Cs2Sb2Ni2O7 (P-3m1)

The starting structure is that of Cs2Sb2Al2O7 (P-3m1), with Al replaced by Ni.

VASP relaxed the atoms and the lattice in PBE+U, with PBE PAW potentials (O, Ni_pv, Sb, Cs_sv), a 520 eV cutoff, Gaussian smearing of 0.05 eV, U = 6.2 eV on Ni d and 4×3×2 k-points along the computed cell's own vectors. r2SCAN was run once at that geometry, with no U, from the same starting spins. The spins are collinear and spin–orbit coupling is left out, so no moment has an orbital part. An atom's moment is the part within a sphere round it, so the atoms' moments needn't add up to the cell's. In a test, such moments on V to Ni lay typically 0.2 to 0.4 μB from measured ordered moments. In a test, a search of spin orders like the one below ended with antiparallel spins for three in four known antiferromagnets, and with parallel ones for seven in eight ferromagnets.

Computing times, on virtual CPUs of a shared server
Method | k-points | Work | Runs | Total CPU time
PBE+U (VASP) | 4×3×2 | 1 cell of 26 atoms, relaxed | 21 | 12 h
r2SCAN (VASP) | 4×3×2 | 1 cell of 26 atoms, fixed geometry | 1 | 2 h
A total includes any relaxation, mostly from another method's geometry, and further runs for band edges, spin states, other properties or references, whose cells and meshes can differ.

The PBE+U formation energy is against the pure elements, each relaxed by the same method but with no U on Ni. It includes the fitted corrections of Wang et al. (2021) that the Materials Project uses: −0.687 eV for each O and −2.541 eV for each Ni. In a test on known compounds, such values lay typically 0.05 eV per atom from measured enthalpies, and over 0.18 in one case of ten. It doesn't show whether the crystal is stable against other compounds.

The crystal is trigonal (P-3m1). Its 26-atom cell in extended XYZ format, in Å:
26
Lattice="-5.9029 0 0 0 0 -9.0947 0 -10.2241 0" pbc="T T T"
O -4.386 -9.348 -2.448
O -1.434 -5.988 -6.647
O -1.517 -9.348 -2.448
O -4.469 -5.988 -6.647
O 0 0 0
O 0 -8.472 -6.647
O -2.951 -6.864 -2.448
O -1.434 -4.236 -2.448
O -4.386 -0.876 -6.647
O -4.469 -4.236 -2.448
O -1.517 -0.876 -6.647
O -2.951 -5.112 0
O -2.951 -3.36 -6.647
O 0 -1.752 -2.448
Ni 0 0 -7.307
Ni 0 0 -1.788
Ni -2.951 -5.112 -7.307
Ni -2.951 -5.112 -1.788
Sb 0 -6.816 -7.737
Sb -2.951 -8.52 -1.358
Sb -2.951 -1.704 -7.737
Sb 0 -3.408 -1.358
Cs 0 -6.816 -3.622
Cs -2.951 -8.52 -5.473
Cs -2.951 -1.704 -3.622
Cs 0 -3.408 -5.473

Spin moments in μB, in the same order of atoms:
PBE+U: −0.14 −0.14 −0.14 −0.14 0.00 0.13 0.13 0.14 0.14 0.14 0.14 0.00 −0.13 −0.13 2.04 −2.04 −2.04 2.04 −0.01 −0.01 0.01 0.01 0.00 0.00 0.00 0.00
r2SCAN: −0.16 −0.16 −0.16 −0.16 0.00 0.15 0.15 0.16 0.16 0.16 0.16 0.00 −0.15 −0.15 1.85 −1.85 −1.85 1.85 0.00 0.00 0.00 0.00 0.00 0.00 0.00 0.00

Net spin moment of the 26-atom cell: PBE+U gives 0.00 μB, r2SCAN gives 0.00 μB
Formation energy: PBE+U gives −1.480 eV/atom
Volume: PBE+U gives 21.11 Å³ per atom

In PBE+U the state given has antiparallel spins that cancel, and a gap at the computed k-points. Its spins started with sizes of 3 μB on Ni. The cell was doubled to hold this order. The crystal was first relaxed from a start with parallel spins, and two other patterns of signs were then tried at that geometry. The lower lay 138 meV per atom of Ni below the first state, so it was relaxed in its turn and is the one given. The first had parallel spins, with a net moment of 12.00 μB for this cell. An order that wasn't tried may lie lower. The relaxation kept the symmetry of the atoms and their starting spins. Any distortions of under 0.02 Å were then averaged out.